Relaxed structures: SnSiO4

In SnSiO4, one Sn atom in 6 was replaced by Ge or Bi. All runs used one cell of 36 atoms, in which the atoms and the lattice relaxed.

SnSiO4 (P21), relaxed in PBE (CP2K):
{"group": "P2_1", "cell": {"a": 5.301, "b": 8.93, "c": 5.337, "beta": 119.08}, "sites": [["O", "2a", 0.09, 0.564, 0.5655], ["O", "2a", 0.253, 0.019, 0.9905], ["O", "2a", 0.384, 0.2281, 0.7002], ["O", "2a", 0.4432, 0.9391, 0.6353], ["Si", "2a", 0.2475, 0.0647, 0.6902], ["Sn", "2a", 0.4277, 0.4403, 0.6525]]}

Ge substituting for Sn in SnSiO4 (P21), 1 in 6, relaxed in PBEsol (VASP) (doubtful):
36
Lattice="-0.0129 8.8233 -0.021 -7.7532 0.0003 4.6433 7.8818 -0.0225 4.5496" pbc="T T T"
Si -2.104 4.928 1.448
Ge 2.075 8.252 1.524
O 1.953 4.03 1.624
O -1.502 0.497 1.897
O 4.252 5.089 2.624
O -1.001 4.948 2.653
O 0.827 8.274 2.744
O -4.459 8.313 2.933
O 5.158 2.062 3.048
Sn 0.588 3.891 2.992
Si -0.365 0.528 3.068
Si 4.617 0.546 3.076
O 0.285 2.002 3.148
Sn -4.647 3.867 3.113
O -5.037 2.025 3.496
O -1.084 0.093 4.467
O 3.954 0.142 4.513
O 6.541 4.443 4.627
O 1.356 4.552 4.649
O -6.351 0.019 4.694
O -3.831 4.687 4.675
O 5.099 6.366 5.866
Si 0.589 4.949 6.037
O -0.079 6.418 5.997
O -5.231 6.598 5.969
Si -4.595 5.118 6.055
Sn 4.772 8.247 6.092
Sn -0.445 8.295 6.163
O -0.611 3.847 6.251
O 4.596 3.8 6.277
O -4.29 0.423 6.569
O 1.087 0.559 6.698
O 1.673 4.91 7.254
O -1.907 8.334 7.435
Sn -2.015 3.886 7.591
Si 2.236 0.519 7.859

Ge substituting for Sn in SnSiO4 (P21), 1 in 6, relaxed in PBE (CP2K):
36
Lattice="-0.0128 8.8761 -0.0164 -7.8148 0.0027 4.6814 7.9409 -0.02 4.581" pbc="T T T"
Si -2.13 4.959 1.463
Ge 2.096 8.301 1.539
O 1.983 4.043 1.648
O -1.505 0.508 1.918
O 4.286 5.14 2.632
O -1.011 4.996 2.662
O 0.83 8.321 2.768
Sn 0.586 3.919 3.014
O -4.498 8.366 2.959
Si -0.359 0.534 3.09
Si 4.66 0.55 3.093
O 5.204 2.067 3.051
Sn -4.691 3.896 3.136
O 0.304 2.007 3.162
O -5.072 2.034 3.529
O -1.083 0.1 4.494
O 3.995 0.149 4.537
O -6.395 0.017 4.723
O 6.577 4.478 4.668
O 1.35 4.591 4.693
O -3.873 4.717 4.722
O 5.101 6.39 5.928
O -5.299 6.624 6.028
Si 0.584 4.985 6.087
Si -4.637 5.151 6.106
O -0.119 6.442 6.061
Sn 4.813 8.301 6.142
Sn -0.444 8.35 6.216
O 4.642 3.814 6.334
O -0.601 3.861 6.314
O -4.315 0.428 6.621
O 1.1 0.579 6.753
O 1.685 4.969 7.297
O -1.923 8.385 7.499
Sn -2.038 3.915 7.648
Si 2.256 0.528 7.918
